Relaxed structures: WRu3O8

Biaxial strain was applied to WRu3O8 in the (001) plane. Positive strain is tensile. Indices refer to the conventional cell of the ordered crystal (Pmmm). On the tetragonal axes of the simpler crystal in which Ru and W aren't told apart, (001) is of the type {110}. The atoms and the rest of the lattice relaxed, so that the only stress is the imposed one.

WRu3O8 (Pmmm), relaxed in LDA (SIESTA):
{"group": "Pmmm", "cell": {"a": 3.021, "b": 6.389, "c": 6.451}, "sites": [["O", "2o", 0.5, 0.2019, 0], ["O", "2p", 0.5, 0.3042, 0.5], ["O", "2q", 0, 0, 0.301], ["O", "2r", 0, 0.5, 0.1973], ["Ru", "1a", 0, 0, 0], ["Ru", "1d", 0.5, 0, 0.5], ["Ru", "1g", 0, 0.5, 0.5], ["W", "1f", 0.5, 0.5, 0]]}

WRu3O8 (Pmmm), -0.5% biaxial strain in the (001) plane, relaxed in r2SCAN (VASP):
{"group": "Pmmm", "cell": {"a": 3.054, "b": 6.411, "c": 6.524}, "sites": [["O", "2o", 0.5, 0.2034, 0], ["O", "2p", 0.5, 0.3041, 0.5], ["O", "2q", 0, 0, 0.3006], ["O", "2r", 0, 0.5, 0.1954], ["Ru", "1a", 0, 0, 0], ["Ru", "1d", 0.5, 0, 0.5], ["Ru", "1g", 0, 0.5, 0.5], ["W", "1f", 0.5, 0.5, 0]]}

WRu3O8 (Pmmm), -0.5% biaxial strain in the (001) plane, relaxed in PBEsol (VASP):
{"group": "Pmmm", "cell": {"a": 3.024, "b": 6.397, "c": 6.515}, "sites": [["O", "2o", 0.5, 0.2016, 0], ["O", "2p", 0.5, 0.3041, 0.5], ["O", "2q", 0, 0, 0.3002], ["O", "2r", 0, 0.5, 0.1982], ["Ru", "1a", 0, 0, 0], ["Ru", "1d", 0.5, 0, 0.5], ["Ru", "1g", 0, 0.5, 0.5], ["W", "1f", 0.5, 0.5, 0]]}

WRu3O8 (Pmmm), -0.5% biaxial strain in the (001) plane, relaxed in LDA (SIESTA):
{"group": "Pmmm", "cell": {"a": 3.006, "b": 6.357, "c": 6.47}, "sites": [["O", "2o", 0.5, 0.2016, 0], ["O", "2p", 0.5, 0.3039, 0.5], ["O", "2q", 0, 0, 0.3002], ["O", "2r", 0, 0.5, 0.198], ["Ru", "1a", 0, 0, 0], ["Ru", "1d", 0.5, 0, 0.5], ["Ru", "1g", 0, 0.5, 0.5], ["W", "1f", 0.5, 0.5, 0]]}

WRu3O8 (Pmmm), +0.5% biaxial strain in the (001) plane, relaxed in r2SCAN (VASP):
{"group": "Pmmm", "cell": {"a": 3.085, "b": 6.475, "c": 6.489}, "sites": [["O", "2o", 0.5, 0.2043, 0], ["O", "2p", 0.5, 0.3047, 0.5], ["O", "2q", 0, 0, 0.3018], ["O", "2r", 0, 0.5, 0.1942], ["Ru", "1a", 0, 0, 0], ["Ru", "1d", 0.5, 0, 0.5], ["Ru", "1g", 0, 0.5, 0.5], ["W", "1f", 0.5, 0.5, 0]]}

WRu3O8 (Pmmm), +0.5% biaxial strain in the (001) plane, relaxed in PBEsol (VASP):
{"group": "Pmmm", "cell": {"a": 3.054, "b": 6.461, "c": 6.478}, "sites": [["O", "2o", 0.5, 0.2022, 0], ["O", "2p", 0.5, 0.3047, 0.5], ["O", "2q", 0, 0, 0.3017], ["O", "2r", 0, 0.5, 0.1969], ["Ru", "1a", 0, 0, 0], ["Ru", "1d", 0.5, 0, 0.5], ["Ru", "1g", 0, 0.5, 0.5], ["W", "1f", 0.5, 0.5, 0]]}

WRu3O8 (Pmmm), +0.5% biaxial strain in the (001) plane, relaxed in LDA (SIESTA):
{"group": "Pmmm", "cell": {"a": 3.036, "b": 6.421, "c": 6.432}, "sites": [["O", "2o", 0.5, 0.2022, 0], ["O", "2p", 0.5, 0.3045, 0.5], ["O", "2q", 0, 0, 0.3018], ["O", "2r", 0, 0.5, 0.1966], ["Ru", "1a", 0, 0, 0], ["Ru", "1d", 0.5, 0, 0.5], ["Ru", "1g", 0, 0.5, 0.5], ["W", "1f", 0.5, 0.5, 0]]}

WRu3O8 (Pmmm), +1% biaxial strain in the (001) plane, relaxed in r2SCAN (VASP):
{"group": "Pmmm", "cell": {"a": 3.1, "b": 6.472, "c": 6.507}, "sites": [["O", "2m", 0, 0.3023, 0], ["O", "2n", 0, 0.1936, 0.5], ["O", "2s", 0.5, 0, 0.2048], ["O", "2t", 0.5, 0.5, 0.305], ["Ru", "1a", 0, 0, 0], ["Ru", "1f", 0.5, 0.5, 0], ["Ru", "1g", 0, 0.5, 0.5], ["W", "1d", 0.5, 0, 0.5]]}

WRu3O8 (Pmmm), +1% biaxial strain in the (001) plane, relaxed in PBEsol (VASP):
{"group": "Pmmm", "cell": {"a": 3.07, "b": 6.46, "c": 6.493}, "sites": [["O", "2m", 0, 0.3023, 0], ["O", "2n", 0, 0.1962, 0.5], ["O", "2s", 0.5, 0, 0.2026], ["O", "2t", 0.5, 0.5, 0.3051], ["Ru", "1a", 0, 0, 0], ["Ru", "1f", 0.5, 0.5, 0], ["Ru", "1g", 0, 0.5, 0.5], ["W", "1d", 0.5, 0, 0.5]]}

WRu3O8 (Pmmm), +1% biaxial strain in the (001) plane, relaxed in LDA (SIESTA):
{"group": "Pmmm", "cell": {"a": 3.051, "b": 6.414, "c": 6.453}, "sites": [["O", "2m", 0, 0.3025, 0], ["O", "2n", 0, 0.1959, 0.5], ["O", "2s", 0.5, 0, 0.2025], ["O", "2t", 0.5, 0.5, 0.3049], ["Ru", "1a", 0, 0, 0], ["Ru", "1f", 0.5, 0.5, 0], ["Ru", "1g", 0, 0.5, 0.5], ["W", "1d", 0.5, 0, 0.5]]}

WRu3O8 (Pmmm), +1% biaxial strain in the (001) plane, other dimensions held, relaxed in r2SCAN (VASP):
{"group": "Pmmm", "cell": {"a": 3.1, "b": 6.506, "c": 6.507}, "sites": [["O", "2m", 0, 0.302, 0], ["O", "2n", 0, 0.1936, 0.5], ["O", "2s", 0.5, 0, 0.2048], ["O", "2t", 0.5, 0.5, 0.305], ["Ru", "1a", 0, 0, 0], ["Ru", "1f", 0.5, 0.5, 0], ["Ru", "1g", 0, 0.5, 0.5], ["W", "1d", 0.5, 0, 0.5]]}

WRu3O8 (Pmmm), +1% biaxial strain in the (001) plane, other dimensions held, relaxed in PBEsol (VASP):
{"group": "Pmmm", "cell": {"a": 3.07, "b": 6.493, "c": 6.496}, "sites": [["O", "2o", 0.5, 0.2026, 0], ["O", "2p", 0.5, 0.3051, 0.5], ["O", "2q", 0, 0, 0.302], ["O", "2r", 0, 0.5, 0.1963], ["Ru", "1a", 0, 0, 0], ["Ru", "1d", 0.5, 0, 0.5], ["Ru", "1g", 0, 0.5, 0.5], ["W", "1f", 0.5, 0.5, 0]]}

WRu3O8 (Pmmm), +1% biaxial strain in the (001) plane, other dimensions held, relaxed in LDA (SIESTA):
{"group": "Pmmm", "cell": {"a": 3.051, "b": 6.451, "c": 6.453}, "sites": [["O", "2m", 0, 0.3022, 0], ["O", "2n", 0, 0.196, 0.5], ["O", "2s", 0.5, 0, 0.2025], ["O", "2t", 0.5, 0.5, 0.3049], ["Ru", "1a", 0, 0, 0], ["Ru", "1f", 0.5, 0.5, 0], ["Ru", "1g", 0, 0.5, 0.5], ["W", "1d", 0.5, 0, 0.5]]}
